LiTiZnGa (Pmmm)

This crystal was modelled from MgTiZnGa (Pmmm) by replacing Mg by Li.

r2SCAN: meta-GGA DFT (our DFT code), gave the structure
HSE06: hybrid DFT (our DFT code), relaxed for itself

Computing times, on virtual CPUs of a shared AMD EPYC server
Method | k-points | One run
r2SCAN (our DFT code) | 11×10×10 | 45 s on 1 CPU
r2SCAN+D3(BJ)-ATM (our DFT code) | 11×10×10 | 26 s on 1 CPU
HSE06 (our DFT code) | 9×8×8 | 68 s on 2 CPUs
HSEsol (our DFT code) | 9×8×8 | 46 s on 2 CPUs
PBEsol+DMFT (w2dynamics) | 14×10×10 | not given
One run is the wall time to compute the 4-atom cell from scratch, at fixed geometry with those k-points, plus any analysis of its bands, orbitals and charges, which differs between methods. DMFT's k-points and times are for primitive cells, which can have fewer atoms, and one run covers its bands and all the iterations of its loop.

The cell's proportions changed by 34% as it relaxed. The plasma energy is the unscreened one, from the bands' slopes on the Fermi surface, which was sampled on a fine grid of its own, and not on the k-mesh. It is not the plasmon's energy, which is shifted by transitions between bands. Among metals that have been measured, Drude fits to optical data mostly come within 10% of such values for simple and noble metals. They are up to about 40% lower for transition metals and their compounds, and lower still for strongly correlated ones. The mean over directions is a root mean square. The product ρλ of resistivity and mean free path follows from the Fermi surface alone, which was sampled on a fine grid of its own, and not on the k-mesh. It assumes one mean free path λ for all electrons, and gives neither ρ nor λ by itself. The smaller it is, the less resistivity a thin film's or wire's surfaces add. As a guide to real films it is rough: among metals that have been measured, fits to resistivity against thickness match it for some, and are larger for most, at times tenfold. The mean over directions is a harmonic one. HSE06 tends to make a metal's bands too wide and its moments too large, so a GGA is often nearer to measurement.

Property | r2SCAN | HSE06
Formation energy (eV/atom) | −0.320 | −0.295
Volume per atom (Å³) | 15.04 | 15.16
Drude plasma energy (mean over directions), in eV | 4.35 | n/a
Resistivity times mean free path, ρλ (mean over directions), in 10⁻¹⁶ Ω m² | 13.6 | n/a

It has no band gap in r2SCAN, and the states at the Fermi level are mainly Ti d. It has none in HSE06 or HSEsol either. Local-orbital optB88-vdW in the program CP2K has no result, as it failed a test of convergence. mBEEF in the program VASP has no result, as its relaxation didn't settle in 14 steps. Dynamical mean-field theory (PBEsol+DMFT in w2dynamics; U = 3.7 eV and J = 0.57 eV on Ti d) describes the paramagnet at 600 K. Such results depend on U and J. The paramagnet is a Fermi liquid. It has a mass enhancement of 1.2 and no large unscreened d moment.

At 0 K, PBEsol in our DFT code finds an imaginary vibration in a supercell of 720 atoms, which may only come from too few k-points, though HSE06 finds no imaginary vibration at the zone centre.

The crystal is orthorhombic (Pmmm). Its primitive cell in fractional coordinates:
a, b, c = 3.078, 4.375, 4.469 Å; α, β, γ = 90°, 90°, 90°
Li 0 0 0
Ti 0 0.5 0.5
Zn 0.5 0.5 0
Ga 0.5 0 0.5